Relaxed structures: Zr2SSe2Te

Sheets with different numbers of (100) layers were taken from layered Zr2SSe2Te, stacked as in the bulk. Indices refer to the conventional cell of the ordered crystal (Cm). Each sheet stands free in vacuum, and its atoms and in-plane lattice relaxed.

Zr2SSe2Te (Cm), relaxed in r2SCAN+D3(BJ):
{"group": "Cm", "cell": {"a": 14.374, "b": 3.801, "c": 6.582, "beta": 117.15}, "sites": [["S", "2a", 0.394, 0, 0.7293], ["Se", "2a", 0.1219, 0.5, 0.2915], ["Se", "2a", 0.1246, 0, 0.7868], ["Te", "2a", 0.3562, 0.5, 0.1889], ["Zr", "2a", 0.0008, 0, 0.9942], ["Zr", "2a", 0.0026, 0.5, 0.5092]]}

Zr2SSe2Te (Cm), relaxed in rVV10:
{"group": "Cm", "cell": {"a": 14.396, "b": 3.828, "c": 6.639, "beta": 117.21}, "sites": [["S", "2a", 0.3922, 0, 0.7279], ["Se", "2a", 0.1241, 0.5, 0.2931], ["Se", "2a", 0.1272, 0, 0.7888], ["Te", "2a", 0.3535, 0.5, 0.1871], ["Zr", "2a", 0.0001, 0, 0.9932], ["Zr", "2a", 0.0029, 0.5, 0.5098]]}

A sheet of Zr2SSe2Te (Cm), 1 layer, relaxed in r2SCAN+D3(BJ):
6
Lattice="3.8162 0 0 0 6.5951 0 0 0 16.5045" pbc="T T F"
Se 0 4.373 6.54
Se 1.908 1.119 6.576
Zr 1.908 3.338 8.09
Zr 0 6.554 8.119
S 1.908 5.507 9.468
Te 0 2.192 9.982

A sheet of Zr2SSe2Te (Cm), 1 layer, relaxed in rVV10:
6
Lattice="3.8338 0 0 0 6.6416 0 0 0 16.5045" pbc="T T F"
Se 1.917 1.127 6.547
Se 0 4.406 6.504
Zr 1.917 3.363 8.083
Zr 0 6.599 8.129
S 1.917 5.543 9.491
Te 0 2.207 10.02

A sheet of Zr2SSe2Te (Cm), 2 layers, relaxed in r2SCAN+D3(BJ):
12
Lattice="3.8111 0 0 0 6.5879 0 0 0 22.9061" pbc="T T F"
Se 0 4.36 6.53
Se 1.906 1.096 6.578
Zr 1.906 3.322 8.081
Zr 0 6.528 8.126
S 1.906 5.481 9.485
Te 0 2.182 9.959
Se 1.906 1.051 12.948
Se 0 4.407 12.97
Zr 0 0.029 14.506
Zr 1.906 3.244 14.514
S 0 2.199 15.868
Te 1.906 5.463 16.392

A sheet of Zr2SSe2Te (Cm), 2 layers, relaxed in rVV10:
12
Lattice="3.8327 0 0 0 6.6388 0 0 0 22.9061" pbc="T T F"
Se 1.916 1.111 6.547
Se 0 4.403 6.492
Zr 1.916 3.355 8.072
Zr 0 6.581 8.132
S 1.916 5.527 9.508
Te 0 2.206 9.992
Se 1.916 1.053 12.915
Se 0 4.437 12.942
Zr 0 0.024 14.506
Zr 1.916 3.262 14.526
S 0 2.209 15.892
Te 1.916 5.498 16.434
